Computed properties of Zr3TiNb2N6 (C2/m)

Zr3TiNb2N6 was modelled from ZrN (Fm-3m) by replacing 50% of the Zr by Nb in an ordered pattern, then replacing 33.3% of the Nb by Ti in an ordered pattern.

How was it computed?
Our DFT code relaxed the cell in r2SCAN, with our DFT code's soft PAW datasets, plane waves to 500 eV, Gaussian smearing of 0.1 eV. A copy was also relaxed with the hybrid HSE06 (our DFT code) and PBEsol (our DFT code).

Computing times, on virtual CPUs of a shared AMD EPYC server
Method | k-points | One run
r2SCAN (our DFT code) | 8×8×6 | 91 s on 1 CPU
PBEsol (our DFT code) | 8×8×6 | 52 s on 1 CPU
r2SCAN+D3(BJ) (our DFT code) | 8×8×6 | 62 s on 1 CPU
r2SCAN-L (VASP) | 8×8×6 | not given
HSE06 (our DFT code) | 8×8×6 | 1.8 min on 8 CPUs
One run is the wall time to compute the 12-atom cell from scratch, at fixed geometry with those k-points, plus any analysis of its bands, orbitals and charges, which differs between methods.

HSE06 tends to make a metal's bands too wide and its moments too large, so a GGA is often nearer to measurement. The density of states is a broadened average over interpolated bands, and can be 20% or more from the value at the Fermi level itself.

Where are the atoms?
The crystal is monoclinic (C2/m). Its primitive cell in POSCAR format:
Zr3TiNb2N6
1.0
-4.4689 0 0
-2.2345 4.4776 2.2499
0 4.4701 -4.4848
N Ti Nb Zr
6 1 2 3
Direct
0.8369 0.3263 0.1612
0.1631 0.6737 0.8388
0.5 0 0.5
0.5 0 0
0.8435 0.3129 0.687
0.1565 0.6871 0.313
0 0 0
0.3242 0.3516 0.6512
0.6758 0.6484 0.3488
0.3339 0.3323 0.1678
0.6661 0.6677 0.8322
0 0 0.5

What is known of its stability?
At 0 K, r2SCAN finds no imaginary vibration at the zone centre, though the machine-learned potential SevenNet-0 finds it unstable, with imaginary vibration at the zone centre (down to 64i cm⁻¹). Its r2SCAN energy of mixing from ZrNbN2 and ZrTiN2 in the P4/mmm structure is −13 meV/atom.

What does the calculation predict?
Property | Method and value
Formation energy (eV/atom) | r2SCAN gives −1.647, HSE06 gives −1.555, PBEsol gives −1.649
Volume per atom (Å³) | r2SCAN gives 11.22, HSE06 gives 11.03, PBEsol gives 10.97
Bulk modulus (GPa) | PBEsol gives 290
Density of states within 0.4 eV of E_F (states/eV per atom) | r2SCAN gives 0.39, HSE06 gives 0.30, PBEsol gives 0.41

It has no band gap in r2SCAN, and the states at the Fermi level are mainly Nb d and Zr d. It has none in HSE06 either.